Relaxed structures: Ni3Zn2O8

The amount of S in Ni3Zn2O8 was varied, by putting it in place of one O atom (next to 3 Ni) in cells of 26 and 13 atoms. In each cell the atoms and the lattice relaxed.

Ni3Zn2O8 (C2/m), relaxed in r2SCAN (VASP):
{"group": "C2/m", "cell": {"a": 9.685, "b": 5.591, "c": 4.812, "beta": 103.76}, "sites": [["Ni", "2a", 0, 0, 0], ["Ni", "4h", 0, 0.2516, 0.5], ["O", "4i", 0.1011, 0, 0.3803], ["O", "4i", 0.1085, 0.5, 0.4204], ["O", "8j", 0.1132, 0.2261, 0.872], ["Zn", "4i", 0.209, 0.5, 0.1167]]}

Ni3Zn2O8 (C2/m), relaxed in PBEsol (VASP):
{"group": "C2/m", "cell": {"a": 9.618, "b": 5.601, "c": 4.823, "beta": 103.84}, "sites": [["Ni", "2a", 0, 0, 0], ["Ni", "4h", 0, 0.251, 0.5], ["O", "4i", 0.1011, 0, 0.3813], ["O", "4i", 0.1097, 0.5, 0.4235], ["O", "8j", 0.1136, 0.2256, 0.8715], ["Zn", "4i", 0.2076, 0.5, 0.1158]]}

S substituting for O (next to 3 Ni) in Ni3Zn2O8 (C2/m), 6.25% S, spin-polarized, relaxed in r2SCAN (VASP):
26
Lattice="0 -5.7166 0 -3.5761 2.8583 -4.8996 5.7486 2.8583 -4.8584" pbc="T T T"
S 3.331 0 -7.748
O 2.841 2.858 -7.701
Ni 1.759 -1.459 -7.218
Ni 1.759 1.459 -7.218
O 0.514 2.858 -6.99
O 0.66 0 -6.713
O -2.431 -1.554 -5.724
O -2.431 1.554 -5.724
Zn -0.718 2.858 -5.536
O 2.32 -1.316 -5.408
O 2.32 1.316 -5.408
Ni 1.054 0 -4.903
Zn 3.869 0 -4.799
Zn -1.871 0 -4.565
O -0.21 -1.288 -4.327
O -0.21 1.288 -4.327
Zn 2.937 -2.858 -4.186
O 4.686 -1.611 -4.089
O 4.686 1.611 -4.089
O 1.613 0 -3.164
O 1.508 -2.858 -2.903
Ni 0.454 -1.403 -2.557
Ni 0.454 1.403 -2.557
O -1.124 -2.858 -1.98
O -0.625 0 -2.001
Ni 0.012 0 -0.14

S substituting for O (next to 3 Ni) in Ni3Zn2O8 (C2/m), 6.25% S, spin-polarized, relaxed in PBEsol (VASP):
26
Lattice="0 -5.7122 0 -3.54 2.8561 -4.8993 5.7071 2.8561 -4.8703" pbc="T T T"
S 3.321 0 -7.783
O 2.841 2.856 -7.705
Ni 1.762 -1.452 -7.23
Ni 1.762 1.452 -7.23
O 0.51 2.856 -7.011
O 0.673 0 -6.718
O -2.411 -1.556 -5.725
O -2.411 1.556 -5.725
Zn -0.698 2.856 -5.539
O 2.322 -1.312 -5.415
O 2.322 1.312 -5.415
Ni 1.054 0 -4.903
Zn 3.874 0 -4.846
Zn -1.869 0 -4.563
O -0.213 -1.292 -4.324
O -0.213 1.292 -4.324
Zn 2.9 -2.856 -4.205
O 4.65 -1.614 -4.096
O 4.65 1.614 -4.096
O 1.572 0 -3.144
O 1.5 -2.856 -2.888
Ni 0.437 -1.408 -2.555
Ni 0.437 1.408 -2.555
O -1.062 -2.856 -1.996
O -0.626 0 -2.004
Ni 0.009 0 -0.124

S substituting for O (next to 3 Ni) in Ni3Zn2O8 (C2/m), 12.5% S, spin-polarized, relaxed in r2SCAN (VASP):
13
Lattice="-1.0724 0 5.1024 4.5295 -2.886 -0.0022 4.5295 2.886 -0.0022" pbc="T T T"
Zn 6.184 0 0.486
O 3.374 -1.617 0.736
O 3.374 1.617 0.736
S 1.157 0 2.02
O 5.045 0 2.091
Ni 4.036 -1.464 2.533
Ni 4.036 1.464 2.533
O 2.409 0 2.99
O 7.499 0 3.017
O 4.587 -1.544 4.347
O 4.587 1.544 4.347
Zn 1.695 0 4.904
Ni 7.923 0 4.944

S substituting for O (next to 3 Ni) in Ni3Zn2O8 (C2/m), 12.5% S, spin-polarized, relaxed in PBEsol (VASP) (doubtful):
13
Lattice="-1.0673 0 5.1001 4.4979 -2.8707 -0.0043 4.4979 2.8707 -0.0043" pbc="T T T"
Zn 6.128 0 0.479
O 3.35 -1.607 0.739
O 3.35 1.607 0.739
S 1.124 0 2.011
O 5.018 0 2.105
Ni 3.998 -1.457 2.532
Ni 3.998 1.457 2.532
O 2.416 0 2.957
O 7.435 0 3.019
O 4.559 -1.543 4.345
O 4.559 1.543 4.345
Zn 1.688 0 4.875
Ni 7.873 0 4.963
